Relaxed structures: Ag2HgCl2Br2

Shear strain was applied to Ag2HgCl2Br2 between [001] and [010]. The strain is the decrease of the right angle between them, in hundredths of a radian. Indices refer to the conventional cell of the ordered crystal (C2). On the tetragonal axes of the simpler crystal in which Cl and Br aren't told apart, [001] is of the type <100> and [010] is of the type <001>. Only the atoms relaxed in the strained cells.

Ag2HgCl2Br2 (C2), relaxed in PBEsol:
{"group": "C2", "cell": {"a": 8.248, "b": 11.592, "c": 5.861, "beta": 133.68}, "sites": [["Ag", "2a", 0, 0.0082, 0], ["Ag", "2b", 0, 0.7414, 0.5], ["Br", "4c", 0.2345, 0.3648, 0.5102], ["Cl", "4c", 0.2484, 0.627, 0.0127], ["Hg", "2a", 0, 0.4904, 0]]}

Ag2HgCl2Br2 (C2), +1.12% shear strain between [001] and [010], relaxed in r2SCAN:
7
Lattice="-2.88 5.7217 -3.0524 -2.9461 -5.7533 -3.0526 -0.1499 -0.0009 6.09" pbc="T T T"
Ag -2.941 -5.554 -3.026
Hg -2.904 -0.19 -3.038
Br -4.615 -1.567 -1.63
Cl -1.598 1.454 -1.541
Ag -3.019 -3.049 -0.009
Cl -4.35 1.447 1.519
Br -1.39 -1.565 1.582

Ag2HgCl2Br2 (C2), +1.12% shear strain between [001] and [010], relaxed in PBEsol:
7
Lattice="-2.8169 5.7798 -2.9821 -2.8818 -5.8117 -2.9821 -0.1624 -0.0009 5.9646" pbc="T T T"
Ag -2.882 -5.717 -2.967
Hg -2.842 -0.127 -2.973
Br -4.51 -1.585 -1.595
Cl -1.501 1.464 -1.506
Ag -2.954 -3.014 0.009
Cl -4.347 1.446 1.496
Br -1.365 -1.582 1.573

Ag2HgCl2Br2 (C2), +2.25% shear strain between [001] and [010], relaxed in r2SCAN:
7
Lattice="-2.8466 5.7058 -3.0523 -2.9795 -5.7693 -3.0526 -0.1499 -0.0018 6.09" pbc="T T T"
Ag -2.968 -5.574 -3.001
Hg -2.895 -0.203 -3.024
Br -4.628 -1.584 -1.647
Cl -1.584 1.441 -1.544
Ag -3.05 -3.065 -0.008
Cl -4.339 1.427 1.515
Br -1.405 -1.579 1.566

Ag2HgCl2Br2 (C2), +2.25% shear strain between [001] and [010], relaxed in PBEsol:
7
Lattice="-2.7841 5.7637 -2.9821 -2.9145 -5.8278 -2.9821 -0.1624 -0.0018 5.9646" pbc="T T T"
Ag -2.914 -5.736 -2.951
Hg -2.835 -0.141 -2.964
Br -4.516 -1.603 -1.607
Cl -1.493 1.456 -1.51
Ag -2.98 -3.029 0.017
Cl -4.342 1.421 1.49
Br -1.373 -1.598 1.562

Ag2HgCl2Br2 (C2), +3.38% shear strain between [001] and [010], relaxed in r2SCAN:
7
Lattice="-2.8132 5.6899 -3.0522 -3.0129 -5.7852 -3.0527 -0.1499 -0.0027 6.09" pbc="T T T"
Ag -2.996 -5.597 -2.974
Hg -2.885 -0.214 -3.009
Br -4.64 -1.6 -1.665
Cl -1.568 1.428 -1.545
Ag -3.082 -3.081 -0.011
Cl -4.327 1.407 1.51
Br -1.422 -1.594 1.551

Ag2HgCl2Br2 (C2), +3.38% shear strain between [001] and [010], relaxed in PBEsol:
7
Lattice="-2.7514 5.7476 -2.9821 -2.9472 -5.8439 -2.9821 -0.1624 -0.0027 5.9646" pbc="T T T"
Hg -2.825 -0.155 -2.95
Ag -2.942 -5.755 -2.929
Br -4.526 -1.618 -1.622
Cl -1.481 1.446 -1.513
Ag -3.01 -3.045 0.018
Br -1.387 -1.613 1.547
Cl -4.333 1.396 1.486
